Computed properties of WCoPt2 (I4/mmm)

The starting structure is a calculated one from the Alexandria database (agm003176596).

Structure relaxed by r2SCAN in our DFT code. Also run on that structure: the hybrid HSE06 (our DFT code). Relaxed separately: PBEsol (our DFT code).

Computing times, on virtual CPUs of a shared AMD EPYC server
Method | k-points | One run
r2SCAN (our DFT code) | 13×13×13 | 98 s on 1 CPU
r2SCAN (VASP) | 13×13×13 | not given
PBEsol (our DFT code) | 13×13×13 | 60 s on 1 CPU
r2SCAN+rVV10 (our DFT code) | 13×13×13 | 56 s on 1 CPU
HSE06 (our DFT code) | 12×12×12 | 52 s on 16 CPUs
HSE03 (our DFT code) | 12×12×12 | 46 s on 16 CPUs
PBEsol+DMFT (w2dynamics) | 10×10×10 | not given
One run is the wall time to compute the 4-atom cell from scratch, at fixed geometry with those k-points, plus any analysis of its bands, orbitals and charges, which differs between methods. DMFT's k-points and times are for primitive cells, which can have fewer atoms, and one run covers its bands and all the iterations of its loop.

r2SCAN tends to overstate a metal's moments. HSE06 tends to make a metal's bands too wide and its moments too large, so a GGA is often nearer to measurement. The density of states is a broadened average over interpolated bands, and can be 20% or more from the value at the Fermi level itself. Bulk WCoPt2 was computed with parallel spins. At its relaxed geometry under PBEsol, one antiparallel start ends within 15 meV per magnetic atom, so the true order is left open. That test may not hold for r2SCAN, which finds much larger moments.

Property | r2SCAN | HSE06 | PBEsol
Formation energy (eV/atom) | −0.146 | n/a | −0.200
Spin moment per atom (μB) | 0.34 | 0.67 | 0.14
Volume per atom (Å³) | 14.19 | n/a | 13.83
Bulk modulus (GPa) | n/a | n/a | 306
Density of states at E_F (states/eV per atom) | 1.05 | 0.47 | 1.16

It has no band gap in r2SCAN, and the states at the Fermi level are mainly Co d, W d and Pt d. It has none in HSE06 or HSE03 either. Dynamical mean-field theory (PBEsol+DMFT in w2dynamics; U = 7.3 eV and J = 0.88 eV on Co d) describes the paramagnet at 600 K. Such results depend on U and J. The paramagnet is a Fermi liquid. It has a mass enhancement of 1.5 and no large unscreened d moment.

At 0 K, PBEsol finds no imaginary vibration at the zone centre.

The crystal is tetragonal (I4/mmm). Its primitive cell in JSON:
{"lattice_angstrom": [[-1.9005, 1.9005, 3.9297], [1.9005, -1.9005, 3.9297], [1.9005, 1.9005, -3.9297]], "species": ["Co", "W", "Pt", "Pt"], "fractional": [[0.5, 0.5, 0.0], [0.0, 0.0, 0.0], [0.75, 0.25, 0.5], [0.25, 0.75, 0.5]]}